Relaxed structures: Sb2Te

In Sb2Te, every Sb atom was replaced by Nb, Ta, W or Bi. Each began in the structure of Sb2Te, and the atoms and the lattice relaxed within its symmetry.

Sb2Te (P-3m1), relaxed in LDA (VASP):
{"group": "P-3m1", "cell": {"a": 4.29, "c": 17.08}, "sites": [["Sb", "2c", 0, 0, 0.3461], ["Sb", "2d", "1/3", "2/3", 0.5639], ["Sb", "2d", "1/3", "2/3", 0.8872], ["Te", "1a", 0, 0, 0], ["Te", "2d", "1/3", "2/3", 0.2119]]}

Nb2Te (P-3m1), unstable to distortion according to a learned potential, relaxed in LDA (VASP):
{"group": "P-3m1", "cell": {"a": 3.276, "c": 18.709}, "sites": [["Nb", "2c", 0, 0, 0.341], ["Nb", "2d", "1/3", "2/3", 0.5542], ["Nb", "2d", "1/3", "2/3", 0.8868], ["Te", "1a", 0, 0, 0], ["Te", "2d", "1/3", "2/3", 0.2259]]}

Ta2Te (P-3m1), unstable to distortion according to a learned potential, relaxed in LDA (VASP):
{"group": "P-3m1", "cell": {"a": 3.241, "c": 19.079}, "sites": [["Ta", "2c", 0, 0, 0.3393], ["Ta", "2d", "1/3", "2/3", 0.5547], ["Ta", "2d", "1/3", "2/3", 0.8873], ["Te", "1a", 0, 0, 0], ["Te", "2d", "1/3", "2/3", 0.2253]]}

W2Te (P-3m1), unstable to distortion according to a learned potential, relaxed in LDA (VASP):
{"group": "P-3m1", "cell": {"a": 3.113, "c": 18.915}, "sites": [["Te", "1a", 0, 0, 0], ["Te", "2d", "1/3", "2/3", 0.225], ["W", "2c", 0, 0, 0.3441], ["W", "2d", "1/3", "2/3", 0.5534], ["W", "2d", "1/3", "2/3", 0.887]]}

Bi2Te (P-3m1), relaxed in LDA (VASP):
{"group": "P-3m1", "cell": {"a": 4.438, "c": 17.515}, "sites": [["Bi", "2c", 0, 0, 0.3395], ["Bi", "2d", "1/3", "2/3", 0.5666], ["Bi", "2d", "1/3", "2/3", 0.8889], ["Te", "1a", 0, 0, 0], ["Te", "2d", "1/3", "2/3", 0.2075]]}

Bi2Te (P-3m1), held on the lattice of Sb2Te, relaxed in LDA (VASP):
{"group": "P-3m1", "cell": {"a": 4.29, "c": 17.083}, "sites": [["Bi", "2c", 0, 0, 0.338], ["Bi", "2d", "1/3", "2/3", 0.5636], ["Bi", "2d", "1/3", "2/3", 0.8878], ["Te", "1a", 0, 0, 0], ["Te", "2d", "1/3", "2/3", 0.2126]]}
